Orthorhombic MgZnSnSe4 from first principles

This crystal was built from MgZnSnSe4 (I-4; itself made from ZnIn2Se4 by substitution) by rearranging the Mg and Zn atoms into a pattern of space group Ama2.

How was it computed?
VASP relaxed the cell in PBEsol, with PBE PAW potentials (Mg, Zn, Se, Sn_d), a 450 eV cutoff, Gaussian smearing of 0.02 eV. A copy was also relaxed with the machine-learned potential PET-OMAD-S+D3(BJ).

Computing times, on virtual CPUs of a shared server
Method | k-points | One run
PBEsol (VASP) | 4×4×4 | 4.7 min on 1 CPU
PET-OMAD-S+D3(BJ) | n/a | under 1 s on 1 CPU
One run is the wall time to compute the 14-atom cell from scratch, at fixed geometry with those k-points, plus any analysis of its bands, orbitals and charges, which differs between methods.

What does the calculation predict?
Band gap (eV): PBEsol gives 1.13
Formation energy (eV/atom): PBEsol gives −0.640, PET-OMAD-S+D3(BJ) gives −0.604
Volume per atom (Å³): PBEsol gives 26.43, PET-OMAD-S+D3(BJ) gives 24.85
Bulk modulus (GPa): PET-OMAD-S+D3(BJ) gives 35
Harmonic-mean electron mass (m_e): PBEsol gives 0.152
Harmonic-mean hole mass (m_e): PBEsol gives 0.37

In PBEsol the gap is direct in this ordered cell; the valence edge is mainly Se p; the conduction edge is mainly Se p, Sn s and Se s.

What is known of its stability?
At 0 K, PET-OMAD-S+D3(BJ) finds no imaginary vibration in a supercell of 56 atoms. In PBEsol another ordering, of space group I-4, lies 4 meV/atom lower.

Where are the atoms?
data_MgZnSnSe4
_symmetry_space_group_name_H-M 'Ama2'
_symmetry_Int_Tables_number 40
_cell_length_a 8.117
_cell_length_b 8.147
_cell_length_c 11.193
_cell_angle_alpha 90
_cell_angle_beta 90
_cell_angle_gamma 90
loop_
_atom_site_label
_atom_site_fract_x
_atom_site_fract_y
_atom_site_fract_z
Mg1 0 0 0.5002
Zn1 0 0 0.9994
Se1 0.0185 0.2578 0.3689
Se2 0.25 0.0127 0.1263
Se3 0.25 0.4757 0.1366
Sn1 0.25 0.2457 0.7497